Crystal record: ScAlO3 (Pmn21)

This crystal was built from GaAlO3 (Pmn21; itself made from Al2O3 by substitution) by replacing Ga by Sc.

Method
Our DFT code relaxed the cell in HSE06, with our DFT code's soft PAW datasets, plane waves to 420 eV, Gaussian smearing of 0.02 eV. A copy was also relaxed with r2SCAN (our DFT code) and the machine-learned potential SevenNet-0.

Computing times, on virtual CPUs of a shared AMD EPYC server
Method | k-points | One run
HSE06 (our DFT code) | 9×6×3 | 2.2 min on 2 CPUs
r2SCAN (our DFT code) | 9×6×3 | 56 s on 1 CPU
r2SCAN (our DFT code, second run) | 9×6×3 | 48 s on 1 CPU
HLE17 (VASP) | 9×6×3 | not given
DD-PBE0 (our DFT code) | 5×3×2 | 77 s on 1 CPU
HSE06+BSE (VASP) | 10×6×3 | not given
SevenNet-0 | n/a | under 1 s on 1 CPU
One run is the wall time to compute the 10-atom cell from scratch, at fixed geometry with those k-points, plus any analysis of its bands, orbitals and charges, which differs between methods. One run of DD-PBE0 (our DFT code) leaves out the run for its permittivity. The time of a method with +BSE in its name includes its semilocal bands and screening, but not the run whose gap it borrows.

A machine-learned potential finds that this structure, once disturbed, distorts and gains at least 166 meV per atom.

Structure
The crystal is orthorhombic (Pmn21). Its primitive cell in POSCAR format:
ScAlO3
1.0
3.1841 0 0
0 5.0519 0
0 0 10.1335
O Al Sc
6 2 2
Direct
0.5 0.4957 0.2352
0 0.7617 0.9921
0 0.5043 0.7352
0 0.041 0.2752
0.5 0.959 0.7752
0.5 0.2383 0.4921
0.5 0.1939 0.326
0 0.8061 0.826
0.5 0.3079 0.6716
0 0.6921 0.1716

Sc has 4 O at 1.85 to 2.05 Å; Al has 4 O at 1.70 to 1.84 Å.

Properties
Band gap (eV): HSE06 gives 5.08, r2SCAN gives 4.02
Formation energy (eV/atom): HSE06 gives −3.191, r2SCAN gives −3.285, SevenNet-0 gives −3.099
Volume per atom (Å³): HSE06 gives 16.30, r2SCAN gives 16.29, SevenNet-0 gives 16.74
Harmonic-mean electron mass (m_e): r2SCAN gives 0.576
Highest TO phonon at Γ (cm⁻¹): SevenNet-0 gives 1044

In HSE06 the gap is direct. The hybrid DD-PBE0 in our DFT code disagrees on the band gap, giving 6.94 eV. Excitons were added by the Bethe-Salpeter equation (HSE06+BSE, in VASP), on r2SCAN bands moved rigidly to the gap of HSE06. In tests, such excitons' binding energies lay 10 to 90% above those of published calculations. The ions are held still. In a polar crystal their screening weakens the real binding, at times severalfold if it is well under 1 eV. The equation's k-mesh and limited bands can put its refractive index 5% off, or 10% near the absorption edge. HSE06's gap is often 1 to 3 eV too narrow in a wide-gap crystal, and about 1 eV in a thin film, which puts the excitons too low by as much, and an index up to 15% too high. In HSE06+BSE, the lowest direct exciton's binding energy is 1.24 eV, the lowest bright exciton's energy is 3.84 eV and the mean refractive index at 589 nm is 1.70. The binding energy counts from the smallest direct gap, and that exciton is bright.

Stability
At 0 K, PBEsol in our DFT code finds it unstable, with imaginary vibration at the zone centre (down to 69i cm⁻¹).